Crystal record: HfSi5N8 (R-3m)

This crystal was derived from GeSi5N8 (R-3m; itself made from Si3N4 by substitution) by replacing Ge by Hf.

VASP relaxed the cell in PBE, with PBE PAW potentials (N, Si, Hf_pv), a 520 eV cutoff, Gaussian smearing of 0.02 eV. That geometry also served for the hybrid PBE0@PBE (GPAW) and r2SCAN+rVV10 (VASP). A copy was also relaxed with the machine-learned potential PET-OMat-S.

Computing times, on virtual CPUs of a shared server
Method | k-points | One run
PBE (VASP) | 6×6×6 | not given
r2SCAN+rVV10 (VASP) | 6×6×6 | not given
PBE0@PBE (GPAW) | 4×4×4 | 7.5 min on 4 CPUs
PET-OMat-S | n/a | under 1 s on 1 CPU
One run is the wall time to compute the 14-atom cell from scratch, at fixed geometry with those k-points, plus any analysis of its bands, orbitals and charges, which differs between methods.

Property | Method and value
Band gap (eV) | PBE gives 1.89, PBE0@PBE gives 3.92, r2SCAN+rVV10 gives 2.43
Formation energy (eV/atom) | PBE gives −0.860, PET-OMat-S gives −0.918
Volume per atom (Å³) | PBE gives 9.35, PET-OMat-S gives 9.35
Mean static permittivity | PBE gives 21.4
Bulk modulus (GPa) | PBE gives 249, PET-OMat-S gives 248
Harmonic-mean electron mass (m_e) | PBE gives 0.455
Harmonic-mean hole mass (m_e) | PBE gives 0.62
Mean electronic permittivity | PBE gives 6.23

In PBE the gap is direct; the valence edge is mainly N p; the conduction edge is mainly Hf d and Si s. In GPAW, PBE gives a formation energy of −0.777 eV/atom. The tight-binding model GFN1-xTB disagrees on the harmonic-mean hole mass, giving 1.02 m_e.

At 0 K, PBE finds no imaginary vibration at the zone centre.

data_HfSi5N8
_symmetry_space_group_name_H-M 'R-3m'
_symmetry_Int_Tables_number 166
_cell_length_a 5.67
_cell_length_b 5.67
_cell_length_c 14.102
_cell_angle_alpha 90
_cell_angle_beta 90
_cell_angle_gamma 120
loop_
_atom_site_label
_atom_site_fract_x
_atom_site_fract_y
_atom_site_fract_z
N1 0 0 0.2419
N2 0.1654 0.3308 0.0931
Si1 0 0.5 0.5
Si2 0 0 0.3812
Hf1 0 0 0

Hf has 6 N at 2.09 Å.